Crystal record: Ga2Al2As3Sb (Pmm2)

The starting structure is that of AlAs (F-43m), with 1/4 of the As replaced by Sb and 1/2 of the Al replaced by Ga in one ordered arrangement.

Method
We optimised the atoms and lattice with plane-wave PBEsol in VASP, keeping the symmetry. We then ran TPSS (VASP) on the result. For comparison we relaxed it with the machine-learned potential PET-OMAD-S.

Computing times, on virtual CPUs of a shared server
Method | k-points | One run
PBEsol (VASP) | 10×5×7 | 4.4 min on 1 CPU
TPSS (VASP) | 10×5×7 | 2.7 min on 6 CPUs
PET-OMAD-S | n/a | under 1 s on 1 CPU
One run is the wall time to compute the 8-atom cell from scratch, at fixed geometry with those k-points, plus any analysis of its bands, orbitals and charges, which differs between methods.

In PBEsol, the valence edge lies off the points of symmetry and was only roughly located, which at times puts the hole mass 10% or more off.

Structure
The crystal is orthorhombic (Pmm2). Its primitive cell in JSON:
{"lattice_angstrom": [[-4.0934, 0.0, 0.0], [0.0, 8.1965, 0.0], [0.0, 0.0, -5.7814]], "species": ["Al", "Al", "Ga", "Ga", "As", "As", "As", "Sb"], "fractional": [[0.5, 0.5, 0.5296], [0.5, 0.0, 0.4908], [0.0, 0.7633, 0.9914], [0.0, 0.2367, 0.9914], [0.5, 0.7588, 0.7494], [0.5, 0.2412, 0.7494], [0.0, 0.0, 0.2497], [0.0, 0.5, 0.2482]]}

Ga has 3 As at 2.45 to 2.48 and 1 Sb at 2.62 Å.

Properties
Band gap (eV): PBEsol gives 0.36, TPSS gives 0.52
Formation energy (eV/atom): PBEsol gives −0.288, PET-OMAD-S gives −0.289
Volume per atom (Å³): PBEsol gives 24.25, PET-OMAD-S gives 24.22
Bulk modulus (GPa): PET-OMAD-S gives 61
Harmonic-mean electron mass (m_e): PBEsol gives 0.130
Harmonic-mean hole mass (m_e): PBEsol gives 0.31

In PBEsol the gap is indirect; the valence edge is mainly Sb p and As p; the conduction edge is mainly Ga s and As s.

Stability
At 0 K, PET-OMAD-S finds no imaginary vibration in a supercell of 32 atoms.